Monoclinic VHfSe3Te from first principles

This crystal was derived from VPtSe3Te (Pm; itself made from PtSe2 by substitution) by replacing Pt by Hf.

How was it computed?
Structure relaxed by r2SCAN+D3(BJ) in the program VASP. Relaxed separately: rev-vdW-DF2 (VASP).

Computing times, on virtual CPUs of a shared AMD EPYC server
Method | k-points | One run
r2SCAN+D3(BJ) (VASP) | 6×10×6 | not given
r2SCAN+D3(BJ) (GPAW) | 6×10×6 | 9.4 min on 8 CPUs
rev-vdW-DF2 (VASP) | 6×10×6 | not given
HSE06+D3(BJ) (VASP) | 3×5×3 | not given
PBEsol+DMFT (w2dynamics) | 10×6×6 | not given
One run is the wall time to compute the 6-atom cell from scratch, at fixed geometry with those k-points, plus any analysis of its bands, orbitals and charges, which differs between methods. DMFT's k-points and times are for primitive cells, which can have fewer atoms, and one run covers its bands and all the iterations of its loop.

r2SCAN+D3(BJ) tends to overstate a metal's moments. The density of states is a broadened average over interpolated bands, and can be 20% or more from the value at the Fermi level itself. The spins were started parallel, and another order may lie lower.

Where are the atoms?
The crystal is monoclinic (Pm). Its primitive cell in POSCAR format:
VHfSe3Te
1.0
6.3586 0 -0.0204
0 3.5979 0
-0.0347 0 6.3356
V Se Te Hf
1 3 1 1
Direct
0.995 0 0.5041
0.7662 0.5 0.3438
0.74 0 0.8219
0.2338 0.5 0.661
0.2833 0 0.1805
0.9817 0.5 0.9888

What does the calculation predict?
Property | r2SCAN+D3(BJ) | rev-vdW-DF2
Formation energy (eV/atom) | −1.033 | −0.861
Spin moment per atom (μB) | 0.22 | 0.21
Volume per atom (Å³) | 24.16 | 23.62
Density of states at E_F (states/eV per atom) | 0.38 | 0.52

It has no band gap in r2SCAN+D3(BJ), and the states at the Fermi level are mainly V d and Se p. Dynamical mean-field theory (PBEsol+DMFT in w2dynamics; U = 4.9 eV and J = 0.64 eV on V d; a static U of 3 eV on Se p and 2 eV on Te p) describes the paramagnet at 600 K. Such results depend on U and J, and some true Mott insulators stay metals. The paramagnet is a metal whose quasiparticles are damped, so its mass enhancement is rough. It has a mass enhancement of 2.3 and unscreened d moments of up to 1.3 μB.